Mg3Pt2Cu (Cmmm)

This crystal was derived from Mg3Ir2Cu (Cmmm) by replacing Ir by Pt.

How was it computed?
Our DFT code relaxed the cell in r2SCAN, with our DFT code's soft PAW datasets, plane waves to 500 eV, Gaussian smearing of 0.1 eV. A copy was also relaxed with the hybrid HSE06 (our DFT code), PBEsol (our DFT code) and the machine-learned potential PET-OMat-S.

Computing times, on virtual CPUs of a shared AMD EPYC server
Method | k-points | One run
r2SCAN (our DFT code) | 9×9×11 | 64 s on 1 CPU
PBEsol (our DFT code) | 9×9×11 | 43 s on 1 CPU
r2SCAN+rVV10 (our DFT code) | 9×9×11 | 42 s on 1 CPU
mBEEF (VASP) | 9×9×11 | not given
HSE06 (our DFT code) | 7×7×9 | 38 s on 6 CPUs
PET-OMat-S | n/a | under 1 s on 1 CPU
One run is the wall time to compute the 6-atom cell from scratch, at fixed geometry with those k-points, plus any analysis of its bands, orbitals and charges, which differs between methods.

HSE06 tends to make a metal's bands too wide and its moments too large, so a GGA is often nearer to measurement. The density of states is a broadened average over interpolated bands, and can be 20% or more from the value at the Fermi level itself.

Where are the atoms?
data_Mg3Pt2Cu
_symmetry_space_group_name_H-M 'Cmmm'
_symmetry_Int_Tables_number 65
_cell_length_a 4.221
_cell_length_b 12.709
_cell_length_c 3.447
_cell_angle_alpha 90
_cell_angle_beta 90
_cell_angle_gamma 90
loop_
_atom_site_label
_atom_site_fract_x
_atom_site_fract_y
_atom_site_fract_z
Mg1 0 0 0
Mg2 0 0.3314 0
Cu1 0 0.5 0.5
Pt1 0 0.1627 0.5

What does the calculation predict?
Formation energy (eV/atom): r2SCAN gives −0.625, HSE06 gives −0.680, PBEsol gives −0.561, PET-OMat-S gives −0.605
Volume per atom (Å³): r2SCAN gives 15.41, HSE06 gives 15.61, PBEsol gives 15.26, PET-OMat-S gives 15.83
Bulk modulus (GPa): HSE06 gives 105, PET-OMat-S gives 99
Density of states at E_F (states/eV per atom): r2SCAN gives 0.32, HSE06 gives 0.28, PBEsol gives 0.35
Highest phonon at Γ (cm⁻¹): r2SCAN gives 326, HSE06 gives 315, PBEsol gives 327, PET-OMat-S gives 312

It has no band gap in r2SCAN. It has none in HSE06 either.

What is known of its stability?
At 0 K, r2SCAN finds no imaginary vibration at the zone centre.